Computed properties of ZnSn4S5 (I4/mmm)

ZnSn4S5 was modelled from PbSn4Te5 (I4/mmm) by replacing Te by S, then replacing Pb by Zn.

The geometry is from PBEsol (VASP, 500 eV cutoff) under symmetry constraints. Values from the machine-learned potential SevenNet-l3i5 follow a separate relaxation.

Computing times, on virtual CPUs of a shared server
Method | k-points | One run
PBEsol (VASP) | 7×7×7 | 3.3 min on 2 CPUs
SevenNet-l3i5 | n/a | under 1 s on 1 CPU
One run is the wall time to compute the 10-atom cell from scratch, at fixed geometry with those k-points, plus any analysis of its bands, orbitals and charges, which differs between methods.

A machine-learned potential finds that this structure, once disturbed, distorts and gains at least 59 meV per atom. The formation energy's elemental references include the S8 molecule.

data_ZnSn4S5
_symmetry_space_group_name_H-M 'I4/mmm'
_symmetry_Int_Tables_number 139
_cell_length_a 4.025
_cell_length_b 4.025
_cell_length_c 28.427
_cell_angle_alpha 90
_cell_angle_beta 90
_cell_angle_gamma 90
loop_
_atom_site_label
_atom_site_fract_x
_atom_site_fract_y
_atom_site_fract_z
Sn1 0 0 0.4088
Sn2 0 0 0.2005
S1 0 0 0.0814
S2 0 0 0.5
S3 0 0 0.2933
Zn1 0 0 0

Zn has 6 S at 2.31 to 2.85 Å; Sn has 6 S at 2.59 to 3.39 Å.

At 0 K, SevenNet-l3i5 finds it unstable, with imaginary vibration at the zone centre (down to 124i cm⁻¹).

Formation energy (eV/atom): PBEsol gives −0.445, SevenNet-l3i5 gives −0.434
Volume per atom (Å³): PBEsol gives 23.03, SevenNet-l3i5 gives 24.82

It has no band gap in PBEsol. Local-orbital PBE in the program CP2K disagrees on the band gap, giving 0.26 eV.